Computed properties of Pb6SSe3Te2 (Pmm2)

The starting structure is that of PbSe (Fm-3m), with 1/6 of the Se replaced by S and 1/3 of the Se replaced by Te in one ordered arrangement.

How was it computed?
The geometry is from r2SCAN (our DFT code, 500 eV cutoff) under symmetry constraints. Single-point runs followed with the hybrid HSE06 (our DFT code). Values from PBEsol (our DFT code) follow a separate relaxation.

Computing times, on virtual CPUs of a shared AMD EPYC server
Method | k-points | One run
r2SCAN (our DFT code) | 5×4×2 | 2.1 min on 1 CPU
r2SCAN (VASP) | 5×4×2 | not given
PBEsol (our DFT code) | 5×4×2 | 64 s on 1 CPU
MS2 (VASP) | 5×4×2 | not given
LC-ωPBE (VASP) | 3×2×1 | not given
HSE06 (our DFT code) | 4×3×2 | 2.1 min on 2 CPUs
One run is the wall time to compute the 12-atom cell from scratch, at fixed geometry with those k-points, plus any analysis of its bands, orbitals and charges, which differs between methods. Semilocal runs correct the energies, forces and stresses of HSE06 (our DFT code) for a coarse k-mesh, and a single run's time leaves them out.

Spin-orbit coupling is left out of the properties listed below, though the crystal holds Pb and Te. The formation energy's elemental references include the S8 molecule. The HSE06 k-mesh is coarse, which can put its gap about 0.1 eV off.

What does the calculation predict?
Method | Band gap (eV) | Formation energy (eV/atom) | Volume per atom (Å³) | Harmonic-mean hole mass (m_e)
r2SCAN | 0.60 | −0.600 | 30.81 | 0.12
HSE06 | 0.71 | n/a | n/a | 0.12
PBEsol | 0.13 | −0.464 | 29.62 | n/a

In r2SCAN the gap is nearly direct; the valence edge is mainly Te p, Pb s and Se p; the conduction edge is mainly Pb p. LC-ωPBE typically makes a semiconductor's gap 4.5 eV too wide. The hybrid LC-ωPBE in the program VASP disagrees on the band gap, giving 5.01 eV.

What is known of its stability?
The polar vibrations of monochalcogenides of Ge, Sn or Pb are sensitive to the pseudopotential, the basis and, with a narrow gap or none, the k-mesh. Under one functional, two programs can differ on them by tens of cm⁻¹, and even on whether the cell is stable, so a difference between methods needn't come from the functional. At 0 K, PBEsol finds it unstable, with imaginary vibration at the zone centre (down to 56i cm⁻¹).

Where are the atoms?
The crystal is orthorhombic (Pmm2). Its primitive cell in POSCAR format:
Pb6SSe3Te2
1.0
4.4143 0 0
0 6.3108 0
0 0 13.2701
S Se Te Pb
1 3 2 6
Direct
0 0.5 0.3374
0.5 0 0.1659
0 0.5 0.6625
0.5 0 0.8378
0 0.5 0.0043
0.5 0 0.5011
0 0 0.9996
0.5 0.5 0.1807
0 0 0.3233
0.5 0.5 0.4901
0 0 0.6762
0.5 0.5 0.8211